HfRhPdCu (Pmmm)

HfRhPdCu was built from ZrRhPdCu (Pmmm) by replacing Zr by Hf.

How was it computed?
The geometry is from r2SCAN (500 eV cutoff) under symmetry constraints. Values from PBEsol follow a separate relaxation.

Computing times, on virtual CPUs of a shared AMD EPYC server
Method | k-points | One run
r2SCAN | 10×10×9 | 45 s on 1 CPU
PBEsol | 10×10×9 | 42 s on 1 CPU
r2SCAN+D3(BJ)-ATM | 10×10×9 | 28 s on 1 CPU
HSE06 | 8×8×7 | 38 s on 4 CPUs
One run is the wall time to compute the 4-atom cell from scratch, at fixed geometry with those k-points, plus any analysis of its bands, orbitals and charges, which differs between methods.

The plasma energy is the unscreened one, from the bands' slopes on the Fermi surface, which was sampled on a fine grid of its own, and not on the k-mesh. It is not the plasmon's energy, which is shifted by transitions between bands. Among metals that have been measured, Drude fits to optical data mostly come within 10% of such values for simple and noble metals. They are up to about 40% lower for transition metals and their compounds, and lower still for strongly correlated ones. The mean over directions is a root mean square. Spin-orbit coupling can matter with Hf: in tests on metals with 5d elements, it lowered the plasma energy by 5% typically and 17% at most. The resistivity is only the part that phonons cause in a perfect, ordered crystal, by the Boltzmann equation with harmonic phonons and no thermal expansion. In tests, half of 74 compounds measured 1.1 to 2 times r2SCAN's value, or 1.2 to 2.1 times PBEsol's, in part from their defects. A quarter measured more, carbides often several times as much, and a few about a third less than was computed. Spin-orbit coupling is left out, and can matter with Hf: in tests with Ta, W, Re, Ir and Pt, leaving it out put the resistivity 4 to 36% low. The mean over directions is the inverse of the mean conductivity, and is near a polycrystal's value.

Where are the atoms?
Orthorhombic, Pmmm (No. 47), with a = 3.650 Å, b = 3.925 Å, c = 4.147 Å
Cu 1g (0, 1/2, 1/2)
Hf 1a (0, 0, 0)
Rh 1f (1/2, 1/2, 0)
Pd 1d (1/2, 0, 1/2)

What is known of its stability?
At 0 K, r2SCAN finds no imaginary vibration in a supercell of 144 atoms.

What does the calculation predict?
Property | Method and value
Formation energy (eV/atom) | r2SCAN gives −0.706, PBEsol gives −0.688
Volume per atom (Å³) | r2SCAN gives 14.85, PBEsol gives 14.61
Resistivity from phonons at 300 K (mean over directions), in μΩ cm | r2SCAN gives 17.5, PBEsol gives 16.6
Drude plasma energy (mean over directions), in eV | r2SCAN gives 2.73, PBEsol gives 2.69

It has no band gap in r2SCAN. It has none in HSE06 either.